Relaxed structures: Ta3Co3Ge2Si

In Ta3Co3Ge2Si, every Co atom was replaced by Ni, Ru, Ir or Pt. Each began in the structure of Ta3Co3Ge2Si, and the atoms and the lattice relaxed within its symmetry.

Ta3Co3Ge2Si (P-6), relaxed in PBEsol (GPAW):
{"group": "P-6", "cell": {"a": 6.202, "c": 3.666}, "sites": [["Co", "3j", 0.4099, 0.0855, 0], ["Ge", "1c", "1/3", "2/3", 0], ["Ge", "1f", "2/3", "1/3", 0.5], ["Si", "1a", 0, 0, 0], ["Ta", "3k", 0.0843, 0.757, 0.5]]}

Ta3Pt3Ge2Si (P-6), held on the lattice of Ta3Co3Ge2Si, relaxed in PBEsol (GPAW):
{"group": "P-6", "cell": {"a": 6.202, "c": 3.667}, "sites": [["Ge", "1c", "1/3", "2/3", 0], ["Ge", "1f", "2/3", "1/3", 0.5], ["Pt", "3j", 0.4003, 0.0753, 0], ["Si", "1a", 0, 0, 0], ["Ta", "3k", 0.0774, 0.7466, 0.5]]}
